Relaxed structures: MgCd3Te4

Shear strain was applied to MgCd3Te4 between [001] and [010]. The strain is the decrease of the right angle between them, in hundredths of a radian. Indices refer to the conventional cell of the ordered crystal (Pmm2). On the cubic axes of the simpler crystal in which Mg and Cd aren't told apart, [001] is of the type <100> and [010] is of the type <110>. Only the atoms relaxed in the strained cells.

MgCd3Te4 (Pmm2), relaxed in HISS (our DFT code):
{"group": "Pmm2", "cell": {"a": 4.605, "b": 9.201, "c": 6.504}, "sites": [["Cd", "1b", 0, 0.5, 0.0011], ["Cd", "2h", 0.5, 0.2487, 0.4999], ["Mg", "1a", 0, 0, 0.9985], ["Te", "1c", 0.5, 0, 0.7555], ["Te", "1d", 0.5, 0.5, 0.7492], ["Te", "2g", 0, 0.2473, 0.2479]]}

MgCd3Te4 (Pmm2), relaxed in WC (SIESTA):
{"group": "Pmm2", "cell": {"a": 4.611, "b": 9.215, "c": 6.499}, "sites": [["Cd", "1b", 0, 0.5, 0.0013], ["Cd", "2h", 0.5, 0.2495, 0.4999], ["Mg", "1a", 0, 0, 0.9983], ["Te", "1c", 0.5, 0, 0.7534], ["Te", "1d", 0.5, 0.5, 0.7499], ["Te", "2g", 0, 0.2481, 0.2486]]}

MgCd3Te4 (Pmm2), +1.2% shear strain between [001] and [010], relaxed in HSE06 (our DFT code):
{"group": "Pm", "cell": {"a": 6.53, "b": 4.628, "c": 9.248, "beta": 90.69}, "sites": [["Cd", "1a", 0.001, 0, 0.4992], ["Cd", "1b", 0.4997, 0.5, 0.2475], ["Cd", "1b", 0.5001, 0.5, 0.7509], ["Mg", "1a", 0.9986, 0, 0.9992], ["Te", "1a", 0.2472, 0, 0.2475], ["Te", "1a", 0.2476, 0, 0.754], ["Te", "1b", 0.7488, 0.5, 0.5008], ["Te", "1b", 0.7571, 0.5, 0.001]]}

MgCd3Te4 (Pmm2), +1.2% shear strain between [001] and [010], relaxed in PBEsol (our DFT code):
{"group": "Pm", "cell": {"a": 6.465, "b": 4.586, "c": 9.162, "beta": 90.69}, "sites": [["Cd", "1a", 0.0011, 0, 0.4991], ["Cd", "1b", 0.4995, 0.5, 0.2486], ["Cd", "1b", 0.5003, 0.5, 0.75], ["Mg", "1a", 0.9983, 0, 0.9989], ["Te", "1a", 0.2481, 0, 0.2487], ["Te", "1a", 0.2489, 0, 0.7527], ["Te", "1b", 0.7498, 0.5, 0.5008], ["Te", "1b", 0.7539, 0.5, 0.0012]]}

MgCd3Te4 (Pmm2), +1.2% shear strain between [001] and [010], relaxed in r2SCAN (our DFT code):
{"group": "Pm", "cell": {"a": 6.525, "b": 4.626, "c": 9.243, "beta": 90.69}, "sites": [["Cd", "1a", 0.0014, 0, 0.4991], ["Cd", "1b", 0.4997, 0.5, 0.2477], ["Cd", "1b", 0.5001, 0.5, 0.7507], ["Mg", "1a", 0.9982, 0, 0.9991], ["Te", "1a", 0.2472, 0, 0.2474], ["Te", "1a", 0.2476, 0, 0.7541], ["Te", "1b", 0.749, 0.5, 0.5008], ["Te", "1b", 0.7569, 0.5, 0.001]]}

MgCd3Te4 (Pmm2), +1.2% shear strain between [001] and [010], relaxed in WC (SIESTA):
{"group": "Pm", "cell": {"a": 6.5, "b": 4.612, "c": 9.214, "beta": 90.69}, "sites": [["Cd", "1a", 0.0012, 0, 0.499], ["Cd", "1b", 0.4994, 0.5, 0.2488], ["Cd", "1b", 0.5003, 0.5, 0.7499], ["Mg", "1a", 0.9984, 0, 0.9988], ["Te", "1a", 0.2481, 0, 0.2487], ["Te", "1a", 0.2491, 0, 0.7525], ["Te", "1b", 0.7501, 0.5, 0.5009], ["Te", "1b", 0.7535, 0.5, 0.0014]]}

MgCd3Te4 (Pmm2), +2.4% shear strain between [001] and [010], relaxed in HSE06 (our DFT code):
{"group": "Pm", "cell": {"a": 6.53, "b": 4.628, "c": 9.248, "beta": 91.38}, "sites": [["Cd", "1a", 0.0009, 0, 0.4984], ["Cd", "1b", 0.4995, 0.5, 0.2467], ["Cd", "1b", 0.5002, 0.5, 0.7501], ["Mg", "1a", 0.9986, 0, 0.9983], ["Te", "1a", 0.247, 0, 0.2482], ["Te", "1a", 0.2479, 0, 0.7547], ["Te", "1b", 0.7488, 0.5, 0.5015], ["Te", "1b", 0.7571, 0.5, 0.002]]}

MgCd3Te4 (Pmm2), +2.4% shear strain between [001] and [010], relaxed in PBEsol (our DFT code):
{"group": "Pm", "cell": {"a": 6.465, "b": 4.586, "c": 9.163, "beta": 91.38}, "sites": [["Cd", "1a", 0.0011, 0, 0.4982], ["Cd", "1b", 0.4991, 0.5, 0.2479], ["Cd", "1b", 0.5006, 0.5, 0.7493], ["Mg", "1a", 0.9982, 0, 0.9979], ["Te", "1a", 0.2478, 0, 0.2493], ["Te", "1a", 0.2493, 0, 0.7533], ["Te", "1b", 0.7499, 0.5, 0.5016], ["Te", "1b", 0.754, 0.5, 0.0025]]}

MgCd3Te4 (Pmm2), +2.4% shear strain between [001] and [010], relaxed in r2SCAN (our DFT code):
{"group": "Pm", "cell": {"a": 6.526, "b": 4.626, "c": 9.244, "beta": 91.38}, "sites": [["Cd", "1a", 0.0014, 0, 0.4983], ["Cd", "1b", 0.4995, 0.5, 0.2469], ["Cd", "1b", 0.5002, 0.5, 0.75], ["Mg", "1a", 0.9981, 0, 0.9983], ["Te", "1a", 0.247, 0, 0.2481], ["Te", "1a", 0.2478, 0, 0.7548], ["Te", "1b", 0.7491, 0.5, 0.5016], ["Te", "1b", 0.7569, 0.5, 0.0021]]}

MgCd3Te4 (Pmm2), +2.4% shear strain between [001] and [010], relaxed in WC (SIESTA):
{"group": "Pm", "cell": {"a": 6.5, "b": 4.612, "c": 9.215, "beta": 91.38}, "sites": [["Cd", "1a", 0.0011, 0, 0.4982], ["Cd", "1b", 0.4995, 0.5, 0.2479], ["Cd", "1b", 0.5002, 0.5, 0.749], ["Mg", "1a", 0.9983, 0, 0.9982], ["Te", "1a", 0.2481, 0, 0.2496], ["Te", "1a", 0.249, 0, 0.7534], ["Te", "1b", 0.7501, 0.5, 0.5017], ["Te", "1b", 0.7536, 0.5, 0.0022]]}

MgCd3Te4 (Pmm2), +3.6% shear strain between [001] and [010], relaxed in HSE06 (our DFT code):
{"group": "Pm", "cell": {"a": 6.531, "b": 4.628, "c": 9.249, "beta": 92.06}, "sites": [["Cd", "1a", 0.0009, 0, 0.4975], ["Cd", "1b", 0.4992, 0.5, 0.2459], ["Cd", "1b", 0.5003, 0.5, 0.7494], ["Mg", "1a", 0.9984, 0, 0.9975], ["Te", "1a", 0.2468, 0, 0.2489], ["Te", "1a", 0.2481, 0, 0.7555], ["Te", "1b", 0.7489, 0.5, 0.5023], ["Te", "1b", 0.7572, 0.5, 0.0031]]}

MgCd3Te4 (Pmm2), +3.6% shear strain between [001] and [010], relaxed in PBEsol (our DFT code):
{"group": "Pm", "cell": {"a": 6.465, "b": 4.586, "c": 9.164, "beta": 92.06}, "sites": [["Cd", "1a", 0.0011, 0, 0.4973], ["Cd", "1b", 0.4987, 0.5, 0.2471], ["Cd", "1b", 0.5009, 0.5, 0.7486], ["Mg", "1a", 0.9981, 0, 0.9968], ["Te", "1a", 0.2475, 0, 0.25], ["Te", "1a", 0.2497, 0, 0.7541], ["Te", "1b", 0.75, 0.5, 0.5024], ["Te", "1b", 0.7541, 0.5, 0.0037]]}

MgCd3Te4 (Pmm2), +3.6% shear strain between [001] and [010], relaxed in r2SCAN (our DFT code):
{"group": "Pm", "cell": {"a": 6.526, "b": 4.626, "c": 9.245, "beta": 92.06}, "sites": [["Cd", "1a", 0.0013, 0, 0.4974], ["Cd", "1b", 0.4993, 0.5, 0.246], ["Cd", "1b", 0.5002, 0.5, 0.7491], ["Mg", "1a", 0.998, 0, 0.9975], ["Te", "1a", 0.247, 0, 0.2489], ["Te", "1a", 0.248, 0, 0.7556], ["Te", "1b", 0.7491, 0.5, 0.5024], ["Te", "1b", 0.757, 0.5, 0.0031]]}

MgCd3Te4 (Pmm2), +3.6% shear strain between [001] and [010], relaxed in HISS (our DFT code):
{"group": "Pm", "cell": {"a": 6.505, "b": 4.605, "c": 9.202, "beta": 92.06}, "sites": [["Cd", "1a", 0.001, 0, 0.4974], ["Cd", "1b", 0.4992, 0.5, 0.2465], ["Cd", "1b", 0.5004, 0.5, 0.749], ["Mg", "1a", 0.9983, 0, 0.9974], ["Te", "1a", 0.2473, 0, 0.2493], ["Te", "1a", 0.2488, 0, 0.7549], ["Te", "1b", 0.7494, 0.5, 0.5024], ["Te", "1b", 0.7557, 0.5, 0.0032]]}

MgCd3Te4 (Pmm2), +3.6% shear strain between [001] and [010], relaxed in WC (SIESTA):
{"group": "Pm", "cell": {"a": 6.501, "b": 4.612, "c": 9.216, "beta": 92.06}, "sites": [["Cd", "1a", 0.0012, 0, 0.497], ["Cd", "1b", 0.4989, 0.5, 0.2475], ["Cd", "1b", 0.5007, 0.5, 0.7485], ["Mg", "1a", 0.998, 0, 0.9966], ["Te", "1a", 0.2477, 0, 0.2499], ["Te", "1a", 0.2497, 0, 0.7539], ["Te", "1b", 0.7502, 0.5, 0.5028], ["Te", "1b", 0.7536, 0.5, 0.0037]]}
